Crystal record: Sm2FeGe3 (P6/mmm)

The starting structure is that of Ce2RhSi3 (P6/mmm), with Ce replaced by Sm, Rh replaced by Fe, and Si replaced by Ge.

Method
VASP relaxed the atoms and the lattice in PBE, with PBE PAW potentials (Fe_pv, Ge_d, Sm_3), a 520 eV cutoff, Gaussian smearing of 0.1 eV and 3×4×4 k-points along the computed cell's own vectors. The spins are collinear and spin–orbit coupling is left out, so no moment has an orbital part. An atom's moment is the part within a sphere round it, so the atoms' moments needn't add up to the cell's. In a test, such moments on V to Ni lay typically 0.2 to 0.4 μB from measured ordered moments. In a test, a search of spin orders like the one below ended with antiparallel spins for three in four known antiferromagnets, and with parallel ones for seven in eight ferromagnets.

Computing times, on virtual CPUs of a shared Intel Xeon server
Method | k-points | Work | Runs | Total CPU time
PBE (VASP) | 3×4×4 | 1 cell of 24 atoms, relaxed | 8 | 6.6 h
A total includes any relaxation, mostly from another method's geometry, and further runs for band edges, spin states, other properties or references, whose cells and meshes can differ.

The 4f electrons of Sm are frozen in the core, as in Sm³⁺, so no computed moment includes theirs. By Hund's rules the free ion has 0.71 μB, from spin and orbit together, and a crystal's field can lower that. The PBE formation energy is against the pure elements, each relaxed by the same method, and has no fitted corrections. In a test on known compounds, such values lay typically 0.05 eV per atom from measured enthalpies, and over 0.18 in one case of ten. It doesn't show whether the crystal is stable against other compounds.

Results
Net spin moment of the 24-atom cell, without the 4f electrons of Sm: PBE gives 0.00 μB
Formation energy: PBE gives −0.609 eV/atom
Volume: PBE gives 20.95 Å³ per atom

In PBE the state given has antiparallel spins that cancel, and no gap or one of under 0.1 eV. Its spins started with sizes of 3 μB on Fe. The cell was doubled to hold this order. The crystal was first relaxed from a start with parallel spins, and two other patterns of signs were then tried at that geometry. The lower lay 19 meV per atom of Fe below the first state, so it was relaxed in its turn and is the one given. The first had parallel spins, with a net moment of 7.42 μB for this cell. An order that wasn't tried may lie lower. The relaxation kept the symmetry of the atoms and their starting spins. Any distortions of under 0.02 Å were then averaged out.

Structure
The crystal is hexagonal (P6/mmm). Its 24-atom cell in JSON:
{"lattice_angstrom": [[0.0, 0.0, 8.2498], [8.3895, 0.0, 0.0], [4.1948, 7.2655, 0.0]], "species": ["Fe", "Fe", "Fe", "Fe", "Ge", "Ge", "Ge", "Ge", "Ge", "Ge", "Ge", "Ge", "Ge", "Ge", "Ge", "Ge", "Sm", "Sm", "Sm", "Sm", "Sm", "Sm", "Sm", "Sm"], "fractional": [[0.0, 0.6667, 0.6667], [0.0, 0.3333, 0.3333], [0.5, 0.6667, 0.6667], [0.5, 0.3333, 0.3333], [0.0, 0.3453, 0.8274], [0.0, 0.8274, 0.3453], [0.0, 0.8274, 0.8274], [0.0, 0.1726, 0.1726], [0.0, 0.1726, 0.6547], [0.0, 0.6547, 0.1726], [0.5, 0.3453, 0.8274], [0.5, 0.8274, 0.3453], [0.5, 0.8274, 0.8274], [0.5, 0.1726, 0.1726], [0.5, 0.1726, 0.6547], [0.5, 0.6547, 0.1726], [0.25, 0.0, 0.0], [0.25, 0.0, 0.5], [0.25, 0.5, 0.0], [0.25, 0.5, 0.5], [0.75, 0.0, 0.0], [0.75, 0.0, 0.5], [0.75, 0.5, 0.0], [0.75, 0.5, 0.5]]}

Spin moments in μB, without the 4f electrons of Sm, in the same order of atoms:
PBE: 1.94 −1.94 −1.94 1.94 0.00 0.00 0.00 0.00 0.00 0.00 0.00 0.00 0.00 0.00 0.00 0.00 0.00 0.00 0.00 0.00 0.00 0.00 0.00 0.00